Relaxed structures from a DFT study of Ge on S's site in CdS (F-43m)

They can include metastable forms and reference structures, such as a clean host or a free molecule. Learned potentials proposed many of the starting structures, and made any amorphous part.

A periodic cell (Cd64GeS63, charge +2), relaxed in r2SCAN:
128
Lattice="-11.755 0 11.755 0 11.755 11.755 -11.755 11.755 0" pbc="T T T"
Cd -5.869 5.854 0.037
Cd -8.586 8.565 0.107
Cd -5.911 2.952 2.989
Cd -8.805 5.849 2.996
Cd -2.893 5.801 3.005
Cd -5.621 8.567 3.144
Cd -0.325 3.265 3.337
S -10.247 10.3 4.339
S -4.388 4.355 4.476
S -7.313 7.257 4.496
S -13.247 13.169 4.462
Cd -8.8 8.835 5.828
Cd -5.954 11.72 5.774
Cd -8.792 14.587 5.841
Cd -11.681 11.709 5.885
Cd -5.857 5.813 5.964
Cd -2.87 8.757 5.994
Cd -14.696 14.649 5.97
Cd -11.726 17.694 6.036
S -10.338 7.409 7.268
S -13.226 10.289 7.312
S -7.357 10.278 7.331
S -7.416 4.371 7.423
S -4.399 7.299 7.423
S -16.194 13.168 7.412
S -10.279 13.208 7.355
S -13.228 16.152 7.407
Cd -5.664 3.16 8.677
Cd -8.879 6.016 8.744
Cd -3.142 11.708 8.668
Cd -11.78 8.832 8.809
Cd -5.911 8.812 8.813
Cd -14.638 11.718 8.847
Cd -8.812 11.738 8.829
Cd -11.729 14.671 8.846
Cd -5.919 14.685 8.774
Cd -8.812 17.57 8.793
Cd -14.655 17.642 8.908
Cd -11.76 20.621 9.005
S -10.437 4.54 10.172
S -13.281 7.37 10.249
S -7.388 7.349 10.296
S -16.173 10.284 10.267
S -10.306 10.278 10.281
S -4.466 10.291 10.287
S -13.208 13.202 10.302
S -7.36 13.231 10.281
S -10.276 16.151 10.302
S -16.165 16.167 10.397
S -13.215 19.114 10.399
S -19.592 12.956 10.79
Cd -8.655 3.495 11.456
Cd -12.14 0.619 11.617
Cd -11.842 5.98 11.776
Cd -5.859 6.002 11.801
Cd -14.722 8.822 11.762
Cd -8.848 8.843 11.771
Cd -2.926 8.933 11.778
Cd -11.75 11.729 11.787
Cd -5.924 11.77 11.768
Cd -14.647 14.642 11.802
Cd -8.811 14.685 11.778
Cd -3.146 14.778 11.754
Cd -11.717 17.598 11.806
Cd -17.575 11.605 11.898
Ge -21.414 12.107 12.109
S -13.154 22.248 13.105
S -13.217 4.34 13.182
S -16.042 7.218 13.232
S -10.336 7.374 13.238
S -13.243 10.264 13.236
S -7.379 10.294 13.242
S -16.154 13.188 13.243
S -10.295 13.219 13.236
S -13.224 16.148 13.25
S -16.141 19.195 13.242
S -18.781 9.918 13.314
S -4.462 13.242 13.25
S -19.102 16.244 13.273
S -7.349 16.159 13.252
S -10.264 19.068 13.275
Cd -20.421 11.482 14.489
Cd -11.751 20.68 14.577
Cd -8.868 5.965 14.724
Cd -11.804 8.823 14.744
Cd -5.908 8.852 14.72
Cd -14.686 11.718 14.733
Cd -8.856 11.748 14.713
Cd -2.965 11.754 14.654
Cd -17.644 14.649 14.681
Cd -11.756 14.676 14.714
Cd -14.697 17.657 14.67
S -19.188 13.135 16.008
S -13.219 19.193 16.047
S -16.206 16.184 16.092
S -13.201 7.292 16.225
S -10.32 10.286 16.195
S -13.239 13.218 16.18
S -7.385 13.224 16.185
S -10.298 16.144 16.192
S -22.02 16.21 16.247
S -19.131 19.137 16.186
S -16.163 22.073 16.154
S -16.069 10.231 16.267
Cd -11.791 17.709 17.525
Cd -11.801 11.749 17.648
Cd -5.898 11.76 17.598
Cd -14.749 14.719 17.574
Cd -8.864 14.66 17.648
Cd -17.65 17.627 17.607
Cd -14.682 20.578 17.586
Cd -8.844 8.835 17.657
S -16.275 13.242 18.971
S -19.134 16.132 19.027
S -13.279 16.247 18.975
S -16.17 19.12 19.027
S -19.079 22.042 19.103
S -13.184 10.277 19.207
S -10.327 13.207 19.15
S -22.037 19.194 19.237
Cd -11.86 14.763 20.442
Cd -8.882 11.655 20.486
Cd -14.726 17.657 20.512
Cd -17.604 20.547 20.55
S -13.597 13.454 21.758
S -16.237 16.217 21.959
S -19.022 18.998 21.963
S -21.797 22.007 22.319

A periodic cell (Cd64GeS63, charge +4), relaxed in r2SCAN:
128
Lattice="-11.755 0 11.755 0 11.755 11.755 -11.755 11.755 0" pbc="T T T"
Cd -8.798 8.758 0.041
Cd -8.798 5.868 2.964
Cd -5.838 8.786 2.982
Cd -3.176 6.123 3.228
Cd -8.438 11.39 3.347
Cd -0.333 3.279 3.418
S -7.322 7.323 4.444
S -13.255 13.165 4.444
S -4.391 4.343 4.451
S -10.305 10.24 4.46
Cd -5.87 5.849 5.93
Cd -8.8 8.766 5.939
Cd -2.895 8.81 5.935
Cd -5.81 11.742 5.947
Cd -11.729 11.751 5.947
Cd -14.695 14.652 5.983
Cd -8.799 14.666 5.953
Cd -11.702 17.623 5.987
S -13.231 10.28 7.337
S -7.34 4.343 7.387
S -10.327 7.316 7.368
S -4.376 7.318 7.374
S -7.318 10.261 7.367
S -16.149 13.154 7.365
S -10.268 13.208 7.378
S -13.194 16.131 7.376
Cd -8.685 6 8.688
Cd -3.05 11.618 8.689
Cd -17.627 8.814 8.815
Cd -5.85 8.793 8.838
Cd -11.756 8.866 8.81
Cd -8.793 11.734 8.833
Cd -17.545 14.651 8.81
Cd -5.914 14.696 8.816
Cd -11.701 20.474 8.815
Cd -14.661 11.723 8.856
Cd -11.73 14.669 8.868
Cd -14.664 17.603 8.851
Cd -8.776 17.598 8.861
S -13.28 7.404 10.243
S -7.331 7.311 10.328
S -16.174 10.277 10.291
S -10.276 10.274 10.288
S -4.368 10.271 10.328
S -19.068 13.152 10.257
S -13.205 13.195 10.303
S -7.334 13.217 10.287
S -16.147 16.131 10.311
S -10.256 16.143 10.303
S -13.193 19.083 10.311
S -10.453 4.282 10.376
Cd -8.341 3.268 11.415
Cd -0.329 11.28 11.402
Cd -11.749 6.177 11.722
Cd -8.785 8.858 11.745
Cd -5.916 11.728 11.744
Cd -3.226 14.698 11.728
Cd -14.698 8.874 11.775
Cd -17.571 11.744 11.792
Cd -11.73 11.746 11.772
Cd -14.649 14.671 11.769
Cd -8.806 14.67 11.771
Cd -17.548 17.641 11.782
Cd -11.73 17.588 11.77
Cd -5.928 17.64 11.776
Cd -14.699 20.486 11.784
Ge -11.481 2.678 11.917
S -12.992 4.184 12.97
S -16.149 7.336 13.211
S -10.255 7.398 13.248
S -19.065 10.253 13.226
S -13.214 10.282 13.239
S -7.328 10.27 13.236
S -16.131 13.207 13.239
S -10.261 13.199 13.235
S -4.458 13.201 13.242
S -13.204 16.142 13.238
S -7.345 16.156 13.236
S -10.269 19.073 13.237
S -19.072 16.19 13.283
S -16.148 19.086 13.274
S -13.251 22.017 13.276
Cd -8.806 5.942 14.702
Cd -11.754 8.86 14.716
Cd -14.678 11.739 14.72
Cd -8.803 11.743 14.696
Cd -3 11.753 14.696
Cd -17.566 14.668 14.694
Cd -11.727 14.671 14.678
Cd -5.921 14.698 14.713
Cd -14.656 17.602 14.704
Cd -11.722 20.519 14.689
Cd -17.628 20.57 14.71
S -13.149 7.325 16.212
S -16.128 10.26 16.205
S -10.254 10.265 16.172
S -19.039 13.249 16.223
S -13.208 13.217 16.162
S -7.327 13.197 16.169
S -21.968 16.188 16.201
S -16.168 16.171 16.157
S -10.279 16.152 16.161
S -19.085 19.098 16.168
S -13.228 19.118 16.151
S -16.158 22.03 16.164
Cd -11.749 11.729 17.576
Cd -14.69 14.696 17.564
Cd -8.785 14.695 17.575
Cd -17.624 17.635 17.63
Cd -11.753 17.644 17.56
Cd -20.54 20.566 17.632
Cd -14.694 20.571 17.626
Cd -17.627 23.483 17.629
S -10.249 13.192 19.038
S -13.286 16.232 19.039
S -13.145 10.276 19.148
S -16.117 13.268 19.131
S -19.086 16.169 19.097
S -21.962 19.081 19.121
S -16.179 19.124 19.078
S -19.086 22.027 19.101
Cd -11.759 14.724 20.225
Cd -8.805 11.746 20.502
Cd -14.731 17.68 20.539
S -16.21 16.223 21.999
S -19.089 19.114 22.048
S -21.963 22.004 22.011
S -13.076 13.409 22.139

A periodic cell (Cd64GeS63, charge -1, atomic moments summing to 0.6 μB), relaxed in r2SCAN:
128
Lattice="-11.755 0 11.755 0 11.755 11.755 -11.755 11.755 0" pbc="T T T"
Cd -5.868 2.942 2.928
Cd -8.821 5.889 2.933
Cd -11.762 8.842 2.934
Cd -5.86 8.795 2.945
Cd -14.622 11.791 2.918
Cd -8.835 11.724 2.982
S -13.152 13.302 4.339
S -4.401 4.402 4.407
S -7.335 7.326 4.418
S -10.291 10.21 4.478
Cd -11.747 11.791 5.82
Cd -14.662 14.675 5.846
Cd -5.865 0.016 5.877
Cd -8.825 2.942 5.883
Cd -5.872 5.86 5.88
Cd -0.005 5.898 5.897
Cd -14.687 8.839 5.872
Cd -8.803 8.784 5.905
Cd -2.938 8.808 5.873
Cd -5.853 11.74 5.901
S -4.408 7.338 7.346
S -13.226 10.332 7.328
S -10.281 13.231 7.339
S -16.162 13.253 7.347
S -13.224 16.156 7.343
S -7.345 4.402 7.35
S -10.307 7.346 7.356
S -7.342 10.273 7.361
Cd -14.697 5.89 8.813
Cd -8.811 5.898 8.797
Cd -17.636 8.839 8.821
Cd -5.879 8.808 8.82
Cd -0.014 8.782 8.786
Cd -11.767 8.854 8.793
Cd -2.961 11.74 8.793
Cd -14.703 11.771 8.815
Cd -8.817 11.764 8.806
Cd -17.663 14.675 8.846
Cd -11.745 14.697 8.809
Cd -14.701 17.614 8.811
Cd -20.578 11.79 8.871
S -10.334 4.488 10.228
S -7.348 7.347 10.29
S -13.25 7.401 10.266
S -16.192 10.333 10.293
S -10.284 10.294 10.284
S -4.418 10.273 10.283
S -13.224 13.235 10.287
S -7.343 13.225 10.284
S -16.169 16.155 10.286
S -10.281 16.168 10.285
S -13.235 19.08 10.275
S -19.172 13.301 10.354
Cd -14.654 2.926 11.741
Cd -17.624 5.879 11.745
Cd -11.786 5.925 11.734
Cd -2.956 8.794 11.746
Cd -14.722 8.856 11.748
Cd -5.865 5.89 11.755
Cd -20.564 8.841 11.758
Cd -8.818 8.824 11.757
Cd -17.702 11.79 11.773
Cd -11.757 11.764 11.753
Cd -5.863 11.765 11.755
Cd -14.702 14.696 11.765
Cd -8.811 14.701 11.751
Cd -11.749 17.644 11.759
Cd -8.958 3.092 11.852
S -13.253 4.465 13.201
S -16.155 7.347 13.211
S -10.283 7.353 13.226
S -19.064 10.239 13.245
S -13.225 10.294 13.226
S -7.342 10.295 13.223
Ge -22.041 13.099 13.224
S -16.173 13.23 13.229
S -10.284 13.23 13.224
S -4.395 13.231 13.22
S -13.225 16.168 13.226
S -7.344 16.168 13.223
S -16.169 19.101 13.238
S -10.285 19.108 13.223
S -13.262 21.993 13.202
S -19.068 16.22 13.253
Cd -11.605 3.093 14.601
Cd -14.705 5.891 14.694
Cd -11.751 8.823 14.691
Cd -5.846 8.857 14.7
Cd -14.706 11.765 14.693
Cd -8.812 11.764 14.695
Cd -17.664 14.681 14.711
Cd -11.759 14.7 14.697
Cd -14.699 17.635 14.704
Cd -20.535 17.682 14.718
S -13.221 7.348 16.16
S -16.152 10.274 16.165
S -10.283 10.294 16.165
S -19.053 13.197 16.215
S -13.226 13.225 16.165
S -7.345 13.236 16.161
S -21.986 16.245 16.225
S -16.17 16.164 16.165
S -10.287 16.168 16.164
S -13.231 19.103 16.165
S -19.07 19.157 16.185
S -16.13 22.089 16.155
Cd -11.753 11.764 17.643
Cd -20.543 14.683 17.615
Cd -14.699 14.702 17.634
Cd -17.625 17.645 17.638
Cd -11.768 17.637 17.634
Cd -8.802 8.854 17.656
S -13.228 10.273 19.088
S -16.162 13.23 19.103
S -10.288 13.23 19.11
S -19.088 16.168 19.105
S -13.233 16.167 19.102
S -22.016 19.101 19.093
S -16.16 19.127 19.103
S -19.096 22.087 19.121
Cd -17.622 14.703 20.573
Cd -11.778 14.683 20.592
Cd -20.556 17.638 20.57
S -13.269 13.195 21.99
S -16.15 16.163 22.042
S -19.091 19.103 22.039
S -22.033 21.962 21.967
Cd -23.487 23.475 23.464

A periodic cell (Cd64GeS63, charge +1, atomic moments summing to 0.6 μB), relaxed in r2SCAN:
128
Lattice="-11.755 0 11.755 0 11.755 11.755 -11.755 11.755 0" pbc="T T T"
Cd -11.693 8.876 2.936
Cd -3.107 5.976 3.012
Cd -0.279 3.089 3.061
S -10.198 10.557 4.138
S -4.471 4.39 4.444
S -7.378 7.372 4.402
S -13.295 13.191 4.447
Cd -8.859 9.021 5.67
Cd -11.694 11.756 5.824
Cd -2.975 2.951 5.913
Cd -5.919 5.886 5.87
Cd -14.666 8.812 5.883
Cd -2.966 8.81 5.871
Cd -17.635 11.733 5.903
S -10.272 7.466 7.226
S -13.143 10.273 7.309
S -7.379 10.287 7.318
S -10.283 13.227 7.338
S -13.214 16.155 7.34
S -7.357 4.347 7.363
S -4.44 7.333 7.35
S -16.146 13.189 7.36
Cd -8.524 6.234 8.461
Cd -3.107 11.672 8.705
Cd -14.653 5.845 8.849
Cd -2.909 5.896 8.793
Cd -17.592 8.787 8.821
Cd -11.74 8.81 8.843
Cd -5.916 8.819 8.798
Cd -14.617 11.738 8.782
Cd -8.825 11.761 8.813
Cd -17.554 14.7 8.835
Cd -11.75 14.691 8.821
Cd -5.92 14.698 8.801
Cd -8.827 17.636 8.817
Cd -20.539 11.733 8.866
Cd -11.752 2.788 8.991
S -15.999 10.173 10.245
S -13.07 7.211 10.317
S -7.355 7.329 10.336
S -4.47 10.243 10.295
S -10.277 10.279 10.298
S -18.902 13.101 10.261
S -13.2 13.208 10.293
S -7.361 13.22 10.287
S -16.096 16.159 10.285
S -10.285 16.16 10.286
S -13.215 19.103 10.286
S -10.404 3.61 11.082
Cd -0.295 11.643 11.605
Cd -2.975 8.777 11.737
Cd -17.43 11.606 11.733
Cd -17.549 17.619 11.742
Cd -14.568 8.704 11.757
Cd -20.583 8.837 11.756
Cd -8.863 8.811 11.796
Cd -11.748 11.744 11.778
Cd -5.931 11.728 11.76
Cd -14.658 14.669 11.779
Cd -8.83 14.688 11.762
Cd -3.081 14.68 11.759
Cd -11.749 17.63 11.757
Cd -5.923 17.652 11.751
Cd -11.751 5.706 11.909
Cd -19.926 14.257 12.219
Ge -22.499 13.689 12.73
S -10.274 7.272 13.248
S -16.223 7.403 13.197
S -13.192 10.246 13.243
S -19.104 10.341 13.172
S -16.119 13.197 13.249
S -10.277 13.207 13.242
S -13.201 16.156 13.236
S -7.362 16.161 13.227
S -10.283 19.11 13.22
S -13.481 4.46 13.272
S -7.365 10.245 13.251
S -4.488 13.19 13.254
S -16.146 19.089 13.258
S -13.3 21.994 13.251
S -18.886 16.205 13.36
Cd -20.526 12.164 14.307
Cd -11.731 8.783 14.718
Cd -17.69 8.868 14.68
Cd -14.653 11.726 14.722
Cd -8.82 11.735 14.713
Cd -3 11.742 14.701
Cd -11.753 14.673 14.706
Cd -5.935 14.683 14.716
Cd -20.536 17.594 14.721
Cd -8.828 17.635 14.688
Cd -14.615 17.671 14.709
Cd -17.634 20.55 14.716
Cd -17.419 14.719 14.846
S -19.089 13.282 16.118
S -22.073 16.143 16.143
S -13.247 7.337 16.17
S -16.181 10.282 16.159
S -10.272 10.255 16.191
S -13.192 13.202 16.201
S -7.366 13.194 16.203
S -10.279 16.148 16.168
S -19.081 19.07 16.194
S -13.141 19.142 16.174
S -16.174 22.01 16.195
S -15.991 16.207 16.277
Cd -11.758 5.888 17.634
Cd -17.683 11.762 17.582
Cd -8.868 14.648 17.637
Cd -20.575 14.694 17.622
Cd -11.742 17.607 17.637
Cd -11.729 11.73 17.667
Cd -14.566 14.689 17.748
Cd -17.589 17.628 17.662
Cd -20.539 20.557 17.651
S -16.224 13.25 19.042
S -13.249 10.267 19.097
S -19.122 16.178 19.083
S -22.045 19.102 19.098
S -16.097 19.079 19.126
S -19.084 22.014 19.139
S -10.276 13.197 19.178
S -13.069 16.133 19.236
Cd -11.76 8.814 20.557
S -13.493 13.172 21.969
S -16.221 16.187 22.019
S -19.126 19.126 22.03
S -22.083 22.061 22.059

A periodic cell (Cd64GeS63, charge +3, atomic moments summing to 0.5 μB), relaxed in r2SCAN:
128
Lattice="-11.755 0 11.755 0 11.755 11.755 -11.755 11.755 0" pbc="T T T"
Cd -8.82 8.797 0.029
Ge -11.46 12.184 2.194
Cd -8.781 5.832 2.96
Cd -5.896 8.843 2.955
Cd -11.663 8.595 3.073
Cd -8.86 11.5 3.123
S -12.765 12.954 3.979
S -4.375 4.405 4.358
S -7.304 7.306 4.413
S -10.254 10.032 4.615
Cd -5.934 11.739 5.83
Cd -8.791 2.953 5.884
Cd -5.85 5.872 5.891
Cd -14.691 8.781 5.918
Cd -2.944 8.822 5.882
Cd -8.808 14.665 5.903
Cd -11.637 11.628 6.008
Cd -8.677 8.642 6.057
Cd -3.182 3.245 6.177
S -16.119 13.181 7.345
S -7.304 4.386 7.374
S -10.304 7.278 7.415
S -4.363 7.318 7.37
S -13.247 10.279 7.365
S -7.292 10.264 7.399
S -10.271 13.213 7.368
S -13.135 16.187 7.368
Cd -8.786 5.865 8.835
Cd -17.64 8.82 8.823
Cd -11.755 8.818 8.831
Cd -8.794 11.73 8.838
Cd -17.575 14.671 8.82
Cd -5.913 14.71 8.799
Cd -8.815 17.625 8.82
Cd -5.822 8.79 8.857
Cd -14.665 11.736 8.886
Cd -11.73 14.656 8.87
Cd -14.638 17.654 8.869
S -10.334 4.393 10.294
S -7.311 7.32 10.315
S -13.258 7.36 10.266
S -16.188 10.291 10.295
S -10.281 10.276 10.286
S -4.355 10.313 10.312
S -19.067 13.184 10.283
S -13.21 13.214 10.315
S -7.343 13.225 10.28
S -16.129 16.162 10.299
S -10.266 16.151 10.287
S -13.128 19.115 10.312
Cd -8.452 3.288 11.428
Cd -11.747 5.973 11.721
Cd -2.966 8.728 11.652
Cd -14.695 8.838 11.749
Cd -8.793 8.828 11.738
Cd -5.914 11.751 11.74
Cd -3.046 14.732 11.735
Cd -5.929 17.657 11.737
Cd -17.602 11.741 11.81
Cd -11.732 11.741 11.778
Cd -14.678 14.681 11.778
Cd -8.809 14.681 11.762
Cd -11.723 17.571 11.79
Cd -17.536 17.683 11.79
S -13.33 4.521 13.134
S -16.231 7.403 13.184
S -10.284 7.373 13.213
S -19.152 10.306 13.236
S -13.227 10.282 13.223
S -7.339 10.286 13.227
S -16.147 13.211 13.243
S -10.275 13.221 13.228
S -4.417 13.218 13.213
S -13.209 16.138 13.243
S -7.33 16.149 13.218
S -10.247 19.05 13.232
S -19.05 16.2 13.264
S -16.081 19.152 13.271
S -12.947 22.126 13.348
Cd -3.075 11.697 14.639
Cd -14.767 6.022 14.666
Cd -8.794 5.966 14.668
Cd -11.75 8.848 14.691
Cd -5.878 8.846 14.698
Cd -14.673 11.743 14.711
Cd -8.818 11.759 14.69
Cd -17.634 14.628 14.707
Cd -11.735 14.671 14.714
Cd -5.907 14.678 14.691
Cd -14.694 17.559 14.711
Cd -12.066 3.517 14.945
S -19.209 13.184 16.103
S -13.223 7.358 16.155
S -16.169 10.285 16.167
S -10.279 10.291 16.163
S -13.225 13.222 16.172
S -7.343 13.223 16.166
S -16.211 16.139 16.152
S -21.977 16.238 16.203
S -10.272 16.151 16.177
S -13.27 19.038 16.204
S -19.075 19.122 16.158
S -16.134 22.029 16.19
Cd -8.783 8.852 17.608
Cd -11.751 11.758 17.616
Cd -5.886 11.762 17.61
Cd -14.713 14.692 17.605
Cd -17.637 17.632 17.631
Cd -11.743 17.6 17.642
Cd -11.726 5.989 17.659
S -16.255 13.252 19.026
S -13.223 10.293 19.101
S -10.282 13.233 19.088
S -19.126 16.17 19.08
S -13.275 16.18 19.077
S -21.987 19.141 19.105
S -16.194 19.102 19.107
S -19.076 22.055 19.094
Cd -14.806 11.761 20.422
Cd -11.729 8.828 20.523
Cd -8.797 11.778 20.507
Cd -11.76 14.738 20.464
Cd -14.724 17.64 20.566
S -13.394 13.351 21.876
S -16.222 16.194 22.018
S -19.137 19.128 22.03
S -21.997 22.053 22.019
Cd -12.006 11.7 22.972

A periodic cell (Cd64GeS63, charge +2), relaxed in r2SCAN:
128
Lattice="-11.755 0 11.755 0 11.755 11.755 -11.755 11.755 0" pbc="T T T"
Cd -5.913 8.738 2.893
Cd -3.229 6.072 3.209
Cd -8.534 11.401 3.27
Cd -11.935 14.99 3.487
S -4.441 4.304 4.431
S -7.372 7.301 4.414
S -10.341 10.224 4.458
S -13.25 13.182 4.49
Cd -2.975 8.746 5.811
Cd -5.957 11.693 5.817
Cd -5.896 0.027 5.909
Cd -5.962 5.785 5.909
Cd -8.884 8.683 5.939
Cd -14.701 8.848 5.882
Cd -11.739 11.738 5.975
Cd -14.738 14.65 5.997
Cd -8.774 14.702 5.995
Cd -11.726 17.712 6.017
S -4.447 7.281 7.297
S -7.406 10.233 7.312
S -13.214 16.158 7.349
S -7.392 4.296 7.383
S -10.32 7.22 7.444
S -13.222 10.269 7.394
S -16.208 13.215 7.445
S -10.271 13.225 7.384
Cd -3.226 11.563 8.581
Cd -2.947 5.882 8.806
Cd -5.971 8.703 8.764
Cd -11.754 8.795 8.848
Cd -17.672 8.869 8.842
Cd -0.053 8.866 8.83
Cd -8.802 11.727 8.838
Cd -5.884 14.697 8.829
Cd -8.829 17.665 8.846
Cd -8.847 0.122 8.93
Cd -8.839 5.713 8.874
Cd -14.695 11.738 8.86
Cd -17.676 14.666 8.942
Cd -11.762 14.694 8.852
S -4.528 10.188 10.244
S -10.541 4.13 10.266
S -7.414 7.249 10.294
S -13.273 7.341 10.304
S -16.192 10.306 10.335
S -10.286 10.266 10.3
S -13.228 13.222 10.306
S -7.358 13.225 10.286
S -16.142 16.167 10.299
S -10.296 16.176 10.289
S -13.247 19.115 10.278
S -19.204 13.347 10.504
Cd -3.015 14.564 11.619
Cd -11.724 5.951 11.675
Cd -5.708 6.027 11.723
Cd -2.89 8.917 11.723
Cd -5.905 11.73 11.731
Cd -8.854 14.681 11.749
Cd -11.789 17.633 11.742
Cd -5.964 17.603 11.727
Cd -8.927 20.582 11.725
Cd -8.797 8.82 11.755
Cd -14.695 8.859 11.765
Cd -17.639 11.807 11.77
Cd -11.749 11.758 11.759
Cd -14.684 14.698 11.78
Ge -10.931 2.565 12.087
Cd -20.219 14.82 12.406
S -12.738 3.878 12.951
S -13.159 22.199 13.134
S -16.166 7.293 13.177
S -10.277 7.307 13.209
S -19.124 10.253 13.186
S -13.221 10.282 13.235
S -7.354 10.277 13.231
S -10.302 13.221 13.235
S -4.433 13.217 13.204
S -13.237 16.176 13.24
S -7.391 16.156 13.223
S -10.321 19.098 13.22
S -16.147 13.218 13.258
S -16.076 19.233 13.251
S -18.773 16.455 13.464
Cd -11.804 20.619 14.592
Cd -11.729 8.822 14.653
Cd -5.845 8.88 14.725
Cd -14.698 11.725 14.721
Cd -8.833 11.748 14.69
Cd -2.945 11.767 14.651
Cd -11.785 14.685 14.695
Cd -5.946 14.655 14.651
Cd -8.867 17.62 14.69
Cd -14.671 17.682 14.692
Cd -8.752 6.026 14.768
Cd -17.467 14.715 14.793
S -13.174 7.28 16.127
S -16.218 10.227 16.119
S -19.142 13.289 16.122
S -13.217 19.187 16.14
S -10.303 10.27 16.152
S -13.251 13.213 16.17
S -7.369 13.209 16.165
S -10.319 16.154 16.165
S -16.122 16.263 16.225
S -16.141 22.115 16.19
S -21.925 16.286 16.294
S -19.082 19.239 16.252
Cd -11.793 11.717 17.611
Cd -8.883 14.648 17.611
Cd -14.741 14.669 17.615
Cd -11.792 17.662 17.576
Cd -8.809 8.941 17.713
Cd -17.637 17.706 17.664
S -13.289 10.214 19.022
S -16.315 13.227 18.986
S -13.336 16.248 19.008
S -10.338 13.184 19.086
S -19.081 16.218 19.141
S -16.187 19.184 19.131
S -22.019 19.188 19.162
S -19.131 22.16 19.203
Cd -12.011 14.605 20.337
Cd -14.755 17.663 20.557
S -13.574 13.144 21.682
S -22.108 22.102 22.05
S -16.179 16.186 22.054
S -19.132 19.148 22.065
Cd -11.933 11.954 23.221

A periodic cell (Cd27GeS26, charge +2), relaxed in r2SCAN:
54
Lattice="-8.8163 0 8.8163 0 8.8163 8.8163 -8.8163 8.8163 0" pbc="T T T"
Cd -5.835 5.876 0.094
Cd -0.38 3.139 2.767
Cd -8.714 5.897 2.978
S -7.297 7.51 4.321
S -10.306 10.309 4.281
S -4.416 4.409 4.369
Cd -5.831 6.001 5.747
Cd -3.049 2.86 5.825
Cd -8.81 8.911 5.814
Cd -11.749 5.944 5.892
Cd -8.858 14.515 5.881
Cd -5.733 11.667 6.006
Cd -2.678 8.653 6.12
S -7.501 4.666 7.118
S -10.379 7.549 7.283
S -10.295 13.033 7.33
S -4.35 7.221 7.421
S -7.315 10.248 7.354
S -13.436 10.379 7.389
Cd -6.345 3.061 8.542
Cd -9.049 17.155 8.597
Cd -8.911 6.067 8.7
Cd -5.863 8.759 8.805
Cd -11.859 8.956 8.807
Cd -2.989 11.73 8.768
Cd -11.803 14.446 8.808
Cd -8.761 11.683 8.87
S -10.454 4.606 10.112
S -4.424 10.269 10.246
S -7.348 7.295 10.267
S -13.304 7.494 10.316
S -10.274 10.241 10.309
S -7.34 13.213 10.293
S -10.386 15.972 10.313
S -13.354 12.895 10.472
Ge -15.207 11.378 11.133
Cd -5.843 5.945 11.738
Cd -11.859 5.981 11.742
Cd -2.992 8.799 11.698
Cd -5.882 11.737 11.742
Cd -8.806 8.761 11.75
Cd -11.573 11.685 11.915
Cd -14.393 9 12.037
S -15.986 12.851 12.975
S -10.206 7.216 13.243
S -7.378 10.27 13.198
S -13.246 16.181 13.228
S -10.247 13.321 13.258
S -12.836 10.253 13.594
Cd -8.83 11.755 14.632
Cd -5.926 8.834 14.668
S -16.127 15.987 16.077
S -13.208 13.291 16.181
S -10.084 10.296 16.335

A periodic cell (Cd27GeS26, charge +1, atomic moments summing to 0.6 μB), relaxed in r2SCAN:
54
Lattice="-8.8163 0 8.8163 0 8.8163 8.8163 -8.8163 8.8163 0" pbc="T T T"
Cd -5.873 2.982 2.907
Cd -8.792 5.931 2.916
Cd -2.957 5.919 2.961
S -4.394 4.402 4.418
S -7.324 7.375 4.407
S -10.224 10.286 4.352
Cd -11.706 11.753 5.842
Cd -11.759 5.939 5.867
Cd -5.877 5.898 5.853
Cd -8.766 8.848 5.889
Cd -2.925 8.754 5.895
S -7.403 4.435 7.319
S -10.272 7.397 7.322
S -13.201 10.266 7.329
S -7.322 10.327 7.338
S -10.285 13.222 7.343
S -4.42 7.326 7.363
Cd -5.588 3.256 8.503
Cd -14.696 5.964 8.825
Cd -8.822 5.963 8.813
Cd -11.701 8.838 8.846
Cd -5.864 8.864 8.8
Cd -8.777 11.799 8.812
Cd -11.735 14.712 8.817
S -10.32 4.485 10.243
S -13.196 7.393 10.299
S -7.338 7.392 10.268
S -10.254 10.326 10.277
S -4.4 10.327 10.262
S -13.206 13.243 10.338
S -7.328 13.274 10.273
S -10.275 16.199 10.259
Ge -16.344 10.078 10.547
Cd -8.815 8.851 11.747
Cd -2.944 8.852 11.701
Cd -8.91 3.204 11.845
Cd -5.888 5.966 11.753
Cd -11.681 11.775 11.779
Cd -14.511 8.887 11.898
S -10.259 7.35 13.218
S -7.345 10.327 13.194
S -10.271 13.308 13.21
S -13.207 16.218 13.203
S -13.098 10.359 13.334
S -16.114 13.297 13.263
Cd -5.911 8.843 14.641
Cd -8.851 11.773 14.626
Cd -8.815 5.92 14.729
Cd -14.656 11.805 14.722
S -10.363 10.354 16.081
S -13.227 13.316 16.169
S -16.169 16.222 16.156
Cd -8.907 8.922 17.507
Cd -11.783 11.811 17.601

A periodic cell (Cd27GeS26, charge +1, atomic moments summing to 0.6 μB), relaxed in r2SCAN:
54
Lattice="-8.8163 0 8.8163 0 8.8163 8.8163 -8.8163 8.8163 0" pbc="T T T"
Cd -5.919 5.905 0.014
Cd -8.822 5.911 2.919
Cd -3.01 5.865 2.961
S -4.443 4.357 4.432
S -7.355 7.342 4.425
S -10.262 10.265 4.369
Cd -11.784 5.92 5.878
Cd -5.915 5.859 5.871
Cd -2.987 8.715 5.872
Cd -8.802 8.822 5.9
Cd -11.762 11.714 5.865
Cd -5.881 11.755 5.919
Cd -8.869 14.661 5.899
S -7.443 4.394 7.341
S -10.309 7.373 7.342
S -4.448 7.282 7.373
S -13.255 10.225 7.361
S -7.356 10.285 7.362
S -10.321 13.169 7.362
Cd -5.651 3.215 8.564
Cd -8.861 5.926 8.828
Cd -5.893 8.813 8.812
Cd -8.825 11.74 8.842
Cd -3.007 11.771 8.777
Cd -11.741 14.688 8.834
Cd -11.75 8.793 8.877
S -10.364 4.441 10.244
S -13.254 7.341 10.314
S -7.374 7.351 10.284
S -10.301 10.281 10.307
S -4.438 10.293 10.267
S -13.231 13.218 10.348
S -7.372 13.229 10.286
S -10.278 16.194 10.256
Ge -16.349 10.081 10.415
Cd -2.969 8.832 11.706
Cd -5.915 11.753 11.735
Cd -8.934 3.157 11.835
Cd -5.911 5.936 11.768
Cd -8.858 8.796 11.769
Cd -11.732 11.737 11.809
Cd -14.611 8.859 11.867
S -10.309 7.291 13.222
S -7.388 10.282 13.208
S -10.307 13.286 13.211
S -13.229 16.196 13.21
S -13.179 10.303 13.315
S -16.142 13.247 13.256
Cd -8.886 11.751 14.629
Cd -5.949 8.802 14.655
S -10.427 10.323 16.047
S -16.204 16.146 16.133
S -13.262 13.278 16.161
Cd -8.943 8.874 17.421
